Relaxed structures: MoVTe4

One point defect at a time was put into MoVTe4: V vacancy; Mo vacancy; V-on-Te antisite (next to 3 Mo). The perfect cell has 24 atoms. Its lattice was held, and the atoms relaxed.

A neutral V vacancy in MoVTe4 (P-6m2), 24-atom cell, spin-polarized, relaxed in rev-vdW-DF2 (VASP):
{"group": "P-6m2", "cell": {"a": 7.117, "c": 13.779}, "sites": [["Mo", "1a", 0, 0, 0], ["Mo", "3j", 0.0002, 0.5001, 0], ["Te", "2g", 0, 0, 0.3749], ["Te", "2i", "2/3", "1/3", 0.1309], ["Te", "6n", 0.0079, 0.5039, 0.3739], ["Te", "6n", 0.1665, 0.333, 0.1311], ["V", "3k", 0.1681, 0.3361, 0.5]]}

A neutral Mo vacancy in MoVTe4 (P-6m2), 24-atom cell, spin-polarized, relaxed in rev-vdW-DF2 (VASP):
{"group": "P-6m2", "cell": {"a": 7.117, "c": 13.779}, "sites": [["Mo", "3j", 0.5068, 0.0137, 0], ["Te", "2g", 0, 0, 0.3733], ["Te", "2i", "2/3", "1/3", 0.1358], ["Te", "6n", 0.0002, 0.5001, 0.3731], ["Te", "6n", 0.1639, 0.3279, 0.1265], ["V", "1f", "2/3", "1/3", 0.5], ["V", "3k", 0.1666, 0.3332, 0.5]]}

A neutral V-on-Te antisite (next to 3 Mo) in MoVTe4 (P-6m2), 24-atom cell, spin-polarized, relaxed in rev-vdW-DF2 (VASP):
{"group": "P3m1", "cell": {"a": 7.117, "c": 13.779}, "sites": [["Mo", "1b", "1/3", "2/3", 0.9965], ["Mo", "3d", 0.3165, 0.1582, 0.9957], ["Te", "1a", 0, 0, 0.1356], ["Te", "1b", "1/3", "2/3", 0.3753], ["Te", "1b", "1/3", "2/3", 0.6286], ["Te", "3d", 0.0013, 0.5007, 0.1276], ["Te", "3d", 0.0027, 0.5013, 0.8651], ["Te", "3d", 0.3292, 0.1646, 0.6284], ["Te", "3d", 0.3351, 0.1675, 0.3747], ["V", "1a", 0, 0, 0.4991], ["V", "1a", 0, 0, 0.8838], ["V", "3d", 0.0002, 0.5001, 0.5023]]}
